Relaxed structures: HfSn2PtS8

In HfSn2PtS8, one Sn atom in 4 was replaced by Ga or In. All runs used one cell of 24 atoms, in which the atoms and the lattice relaxed.

Ga substituting for Sn in HfSn2PtS8 (C2/m), 1 in 4, relaxed in r2SCAN:
24
Lattice="6.325 -3.6524 0.0918 6.3541 3.7026 0.1238 -1.9203 -3.6341 11.4359" pbc="T T T"
Sn 3.163 -1.826 0.046
Hf 6.34 0.025 0.108
Ga 3.177 1.851 0.062
S 2.352 0.087 1.52
S 5.16 1.803 1.524
S 5.215 -1.734 1.596
S 8.405 0.01 1.56
Pt 4.28 0.055 2.907
S 3.333 -1.716 4.285
S 6.253 0.054 4.288
S 6.49 -3.627 4.369
S 9.668 -1.846 4.386
Sn -0.96 -1.817 5.718
Sn 5.379 -1.792 5.826
Hf 2.217 0.034 5.78
S 1.091 -1.738 7.265
S 4.269 0.043 7.283
S 4.506 -3.638 7.364
S 7.426 -1.868 7.367
Pt 6.479 -3.638 8.744
S 5.599 -5.387 10.128
S 8.406 -3.671 10.132
S 2.354 -3.594 10.092
S 5.544 -1.85 10.055

Ga substituting for Sn in HfSn2PtS8 (C2/m), 1 in 4, relaxed in PBEsol:
24
Lattice="6.2168 -3.6334 0.1848 6.2507 3.6921 0.2277 -1.71 -3.6041 11.2458" pbc="T T T"
Sn 3.108 -1.817 0.092
Ga 3.125 1.846 0.114
Hf 6.234 0.029 0.206
S 2.325 0.099 1.581
S 5.094 1.846 1.583
S 5.153 -1.759 1.664
S 8.24 0.018 1.708
Pt 4.26 0.064 2.936
S 3.347 -1.734 4.272
S 6.237 0.066 4.274
S 6.502 -3.598 4.371
S 9.576 -1.789 4.469
Sn -0.855 -1.802 5.623
Hf 2.27 0.044 5.737
Sn 5.379 -1.773 5.829
S 1.181 -1.757 7.19
S 4.256 0.053 7.288
S 4.521 -3.611 7.384
S 7.411 -1.811 7.386
Pt 6.498 -3.609 8.722
S 2.518 -3.564 9.95
S 5.605 -1.787 9.994
S 5.663 -5.391 10.076
S 8.433 -3.644 10.077

In substituting for Sn in HfSn2PtS8 (C2/m), 1 in 4, relaxed in r2SCAN:
24
Lattice="6.367 -3.7411 0.1542 6.3515 3.7127 0.1037 -1.8674 -3.8017 11.5647" pbc="T T T"
Sn 3.184 -1.871 0.077
Hf 6.359 -0.014 0.129
In 3.176 1.856 0.052
S 5.257 -1.805 1.61
S 2.358 -0.059 1.633
S 8.42 -0.01 1.622
S 5.273 1.707 1.652
Pt 4.321 -0.057 2.984
S 3.375 -1.819 4.362
S 6.287 -0.059 4.365
S 6.547 -3.78 4.488
S 9.742 -2.028 4.498
Sn -0.934 -1.901 5.782
Hf 2.242 -0.045 5.834
Sn 5.426 -1.915 5.911
S 1.109 -1.803 7.325
S 4.304 -0.05 7.334
S 4.565 -3.771 7.457
S 7.476 -2.012 7.461
Pt 6.53 -3.773 8.839
S 5.578 -5.537 10.17
S 2.431 -3.82 10.2
S 8.493 -3.771 10.19
S 5.594 -2.025 10.212

In substituting for Sn in HfSn2PtS8 (C2/m), 1 in 4, relaxed in PBEsol:
24
Lattice="6.2691 -3.7287 0.2336 6.2561 3.706 0.1984 -1.6784 -3.77 11.3685" pbc="T T T"
Sn 3.135 -1.864 0.117
In 3.128 1.853 0.099
Hf 6.263 -0.011 0.216
S 5.199 -1.824 1.669
S 2.33 -0.049 1.684
S 5.21 1.746 1.703
S 8.267 0.002 1.752
Pt 4.297 -0.048 3.004
S 3.382 -1.833 4.342
S 6.268 -0.044 4.342
S 6.556 -3.756 4.476
S 9.656 -1.978 4.554
Sn -0.839 -1.885 5.684
Hf 2.289 -0.032 5.783
Sn 5.423 -1.896 5.9
S 1.191 -1.814 7.246
S 4.291 -0.036 7.325
S 4.579 -3.749 7.459
S 7.465 -1.959 7.458
Pt 6.55 -3.745 8.796
S 2.58 -3.794 10.049
S 5.636 -5.539 10.097
S 8.517 -3.744 10.117
S 5.648 -1.968 10.132
